Relaxed structures: TaGe2

Biaxial strain was applied to TaGe2 in the (10-10) plane. Positive strain is tensile. The atoms and the rest of the lattice relaxed, so that the only stress is the imposed one.

TaGe2 (P6222), -1.5% biaxial strain in the (10-10) plane, relaxed in r2SCAN (VASP):
{"group": "C222", "cell": {"a": 4.897, "b": 8.682, "c": 6.641}, "sites": [["Ge", "4h", 0, 0.1627, 0.5], ["Ge", "8l", 0.2455, 0.0817, 0.1664], ["Ta", "2c", 0, 0.5, 0.5], ["Ta", "4k", 0.25, 0.25, 0.8343]]}

TaGe2 (P6222), -1.5% biaxial strain in the (10-10) plane, relaxed in PBE (GPAW):
{"group": "C222", "cell": {"a": 4.93, "b": 8.74, "c": 6.701}, "sites": [["Ge", "4h", 0, 0.1634, 0.5], ["Ge", "8l", 0.2465, 0.0821, 0.1663], ["Ta", "2c", 0, 0.5, 0.5], ["Ta", "4k", 0.25, 0.25, 0.8344]]}

TaGe2 (P6222), -3% biaxial strain in the (10-10) plane, relaxed in r2SCAN (VASP):
{"group": "C222", "cell": {"a": 4.822, "b": 8.763, "c": 6.54}, "sites": [["Ge", "4h", 0, 0.1618, 0.5], ["Ge", "8l", 0.2455, 0.0817, 0.1661], ["Ta", "2c", 0, 0.5, 0.5], ["Ta", "4k", 0.25, 0.25, 0.8354]]}

TaGe2 (P6222), -3% biaxial strain in the (10-10) plane, relaxed in PBE (GPAW):
{"group": "C222", "cell": {"a": 4.855, "b": 8.825, "c": 6.599}, "sites": [["Ge", "4h", 0, 0.1625, 0.5], ["Ge", "8l", 0.2465, 0.082, 0.166], ["Ta", "2c", 0, 0.5, 0.5], ["Ta", "4k", 0.25, 0.25, 0.8355]]}

TaGe2 (P6222), -4.5% biaxial strain in the (10-10) plane, relaxed in r2SCAN (VASP):
{"group": "C222", "cell": {"a": 4.748, "b": 8.865, "c": 6.439}, "sites": [["Ge", "4h", 0, 0.1608, 0.5], ["Ge", "8l", 0.2456, 0.0819, 0.1657], ["Ta", "2c", 0, 0.5, 0.5], ["Ta", "4k", 0.25, 0.25, 0.8363]]}

TaGe2 (P6222), -4.5% biaxial strain in the (10-10) plane, relaxed in PBE (GPAW):
{"group": "C222", "cell": {"a": 4.78, "b": 8.931, "c": 6.497}, "sites": [["Ge", "4h", 0, 0.1615, 0.5], ["Ge", "8l", 0.2467, 0.0823, 0.1656], ["Ta", "2c", 0, 0.5, 0.5], ["Ta", "4k", 0.25, 0.25, 0.8365]]}

TaGe2 (P6222), -4.5% biaxial strain in the (10-10) plane, other dimensions held, relaxed in r2SCAN (VASP):
{"group": "C222", "cell": {"a": 4.748, "b": 8.611, "c": 6.439}, "sites": [["Ge", "4h", 0, 0.1619, 0.5], ["Ge", "8l", 0.2447, 0.0812, 0.166], ["Ta", "2c", 0, 0.5, 0.5], ["Ta", "4k", 0.25, 0.25, 0.8354]]}

TaGe2 (P6222), -4.5% biaxial strain in the (10-10) plane, other dimensions held, relaxed in PBE (GPAW):
{"group": "C222", "cell": {"a": 4.78, "b": 8.669, "c": 6.497}, "sites": [["Ge", "4h", 0, 0.1625, 0.5], ["Ge", "8l", 0.2457, 0.0816, 0.166], ["Ta", "2c", 0, 0.5, 0.5], ["Ta", "4k", 0.25, 0.25, 0.8354]]}
